Relaxed structures: Ca2TiNi3As4

In Ca2TiNi3As4, one As atom in 12 (site 3 of 3) was replaced by Si or Pb. All runs used one cell of 30 atoms, in which the atoms and the lattice relaxed.

Si substituting for As (site 3 of 3) in Ca2TiNi3As4 (C222), 1 in 12, relaxed in PBEsol:
30
Lattice="-4.0882 -4.0912 0 -8.1665 4.0814 0 0 0 -9.972" pbc="T T T"
Ni -6.129 -2.049 -9.969
As -10.212 -0.008 -8.538
As -6.118 -0.003 -8.535
As -2.052 -0.004 -8.535
Ca -4.085 -2.052 -7.319
Ca -8.173 -2.046 -7.319
Ca -8.168 2.037 -7.333
Ni -10.212 -0.008 -6.16
Ni -6.131 0 -6.163
Ni -2.038 -0.006 -6.163
As -6.129 -2.049 -4.99
As -8.171 -0.003 -4.981
As -4.085 -0.003 -4.99
As -10.207 2.035 -4.976
As -6.129 2.04 -4.976
As -8.166 4.078 -4.981
Ni -4.09 -2.042 -3.812
Ni -8.168 2.037 -3.776
Ni -4.08 2.035 -3.812
Ca -10.212 -0.008 -2.631
Ca -6.146 0.003 -2.644
Ca -2.024 -0.01 -2.644
As -4.079 -2.039 -1.436
Si -8.168 2.037 -1.444
As -4.091 2.032 -1.436
Ti -8.168 0.005 -0.009
Ti -4.085 -0.003 0
Ni -10.15 2.038 -0.027
Ni -6.186 2.037 -0.027
Ti -8.168 4.07 -0.009

Si substituting for As (site 3 of 3) in Ca2TiNi3As4 (C222), 1 in 12, relaxed in HSEsol:
30
Lattice="-4.0745 -4.0759 0 -8.1259 4.0527 0 0 0 -9.9526" pbc="T T T"
As -10.167 -0.019 -8.535
As -6.088 -0.011 -8.532
As -2.046 -0.005 -8.532
Ca -8.14 -2.044 -7.285
Ca -4.068 -2.047 -7.285
Ca -8.13 2.019 -7.3
Ni -10.167 -0.019 -6.134
Ni -6.104 -0.008 -6.136
Ni -2.029 -0.007 -6.136
As -6.104 -2.046 -4.979
As -8.135 -0.012 -4.972
As -4.067 -0.008 -4.981
As -10.159 2.014 -4.968
As -6.101 2.023 -4.968
As -8.124 4.049 -4.972
Ni -4.073 -2.036 -3.823
Ni -8.13 2.019 -3.786
Ni -4.06 2.02 -3.823
Ca -6.12 -0.005 -2.658
Ca -2.013 -0.01 -2.658
Ca -10.167 -0.019 -2.645
As -4.063 -2.03 -1.421
Si -8.13 2.019 -1.425
As -4.071 2.015 -1.421
Ni -6.104 -2.046 0
Ti -8.133 -0.001 -0.011
Ti -4.067 -0.008 0
Ni -10.108 2.02 -0.018
Ni -6.151 2.018 -0.018
Ti -8.126 4.039 -0.011

Si substituting for As (site 3 of 3) in Ca2TiNi3As4 (C222), 1 in 12, relaxed in HSE06:
30
Lattice="-4.1142 -4.1164 0 -8.2066 4.0947 0 0 0 -10.056" pbc="T T T"
As -10.267 -0.018 -8.63
As -6.147 -0.01 -8.627
As -2.067 -0.005 -8.627
Ca -8.22 -2.063 -7.358
Ca -4.108 -2.068 -7.358
Ca -8.21 2.04 -7.374
Ni -10.267 -0.018 -6.194
Ni -6.164 -0.006 -6.195
Ni -2.05 -0.008 -6.195
As -6.164 -2.065 -5.033
As -8.215 -0.01 -5.023
As -4.107 -0.007 -5.032
As -10.259 2.035 -5.019
As -6.162 2.045 -5.019
As -8.205 4.09 -5.023
Ni -4.114 -2.055 -3.868
Ni -4.1 2.041 -3.868
Ni -8.21 2.04 -3.822
Ca -10.267 -0.018 -2.673
Ca -6.182 -0.003 -2.687
Ca -2.032 -0.012 -2.687
As -4.103 -2.049 -1.43
Si -8.21 2.04 -1.433
As -4.111 2.035 -1.43
Ni -6.164 -2.065 0.001
Ti -8.213 0.002 -0.013
Ti -4.107 -0.007 0
Ni -10.201 2.041 -0.022
Ni -6.22 2.039 -0.022
Ti -8.207 4.078 -0.013

Pb substituting for As (site 3 of 3) in Ca2TiNi3As4 (C222), 1 in 12, relaxed in PBEsol:
30
Lattice="-4.1139 -4.1366 0 -8.2187 4.1274 0 0 0 -10.0778" pbc="T T T"
Ti -4.111 -0.003 -10.055
Ti -4.104 -3.955 -10.015
Ni -2.221 -2.048 -9.954
Ti -8.232 -0.187 -10.015
Ni -6.001 2.041 -9.954
As -10.277 -0.008 -8.574
As -6.159 -0.03 -8.601
As -2.063 0.024 -8.601
Ca -4.108 -2.049 -7.361
Ca -4.113 2.042 -7.361
Ca -8.22 2.061 -7.424
Ni -10.277 -0.008 -6.209
Ni -6.163 -0.026 -6.219
Ni -2.058 0.02 -6.219
As -4.117 -4.113 -5.065
As -2.069 -2.055 -5.086
As -8.219 -0.03 -5.065
As -6.153 2.049 -5.086
As -6.168 -2.071 -5.039
As -4.111 -0.003 -5.04
Ni -8.22 2.061 -4.027
Ni -4.102 -2.062 -3.871
Ni -4.12 2.056 -3.871
Ca -10.277 -0.008 -2.758
Ca -6.156 -0.045 -2.72
Ca -2.066 0.039 -2.72
As -4.126 -2.008 -1.488
As -4.096 2.002 -1.488
Pb -8.22 2.061 -1.418
Ni -6.168 -2.071 -0.017

Pb substituting for As (site 3 of 3) in Ca2TiNi3As4 (C222), 1 in 12, relaxed in HSEsol:
30
Lattice="-4.0949 -4.1236 0 -8.1705 4.1043 0 0 0 -10.0572" pbc="T T T"
Ti -4.079 -3.957 -10.001
Ti -8.193 -0.18 -10.001
Ti -4.088 -0.006 -10.032
Ni -2.206 -2.037 -9.93
Ni -5.971 2.024 -9.93
As -10.221 -0.016 -8.567
As -6.128 -0.042 -8.6
As -2.049 0.029 -8.6
Ca -8.174 2.046 -7.388
Ca -4.085 -2.047 -7.332
Ca -4.092 2.034 -7.332
Ni -10.221 -0.016 -6.167
Ni -6.128 -0.033 -6.195
Ni -2.049 0.02 -6.195
As -4.103 -4.095 -5.053
As -2.063 -2.045 -5.077
As -8.169 -0.042 -5.053
As -6.114 2.032 -5.077
As -6.136 -2.068 -5.029
As -4.088 -0.006 -5.027
Ni -8.174 2.046 -4.05
Ni -4.08 -2.057 -3.874
Ni -4.097 2.044 -3.874
Ca -10.221 -0.016 -2.771
Ca -6.128 -0.048 -2.732
Ca -2.048 0.036 -2.732
As -4.1 -2.003 -1.461
As -4.077 1.99 -1.461
Pb -8.174 2.046 -1.41
Ni -6.136 -2.068 -0.019

Pb substituting for As (site 3 of 3) in Ca2TiNi3As4 (C222), 1 in 12, relaxed in HSE06:
30
Lattice="-4.1363 -4.1683 0 -8.2536 4.1494 0 0 0 -10.1613" pbc="T T T"
Ti -4.119 -3.996 -10.104
Ti -8.277 -0.184 -10.104
Ti -4.13 -0.006 -10.136
Ni -2.235 -2.057 -10.031
Ni -6.025 2.044 -10.031
As -10.325 -0.016 -8.66
As -6.191 -0.044 -8.695
As -2.069 0.031 -8.695
Ca -8.257 2.068 -7.464
Ca -4.126 -2.068 -7.404
Ca -4.134 2.055 -7.404
Ni -6.193 -0.033 -6.254
Ni -2.067 0.02 -6.254
Ni -10.325 -0.016 -6.224
As -4.144 -4.138 -5.104
As -6.198 -2.09 -5.082
As -2.084 -2.066 -5.131
As -8.252 -0.042 -5.104
As -4.13 -0.006 -5.08
As -6.176 2.053 -5.131
Ni -8.257 2.068 -4.1
Ni -4.121 -2.078 -3.92
Ni -4.139 2.065 -3.92
Ca -10.325 -0.016 -2.802
Ca -6.192 -0.049 -2.763
Ca -2.068 0.036 -2.763
As -4.142 -2.022 -1.471
As -4.118 2.01 -1.471
Pb -8.257 2.068 -1.417
Ni -6.198 -2.09 -0.02
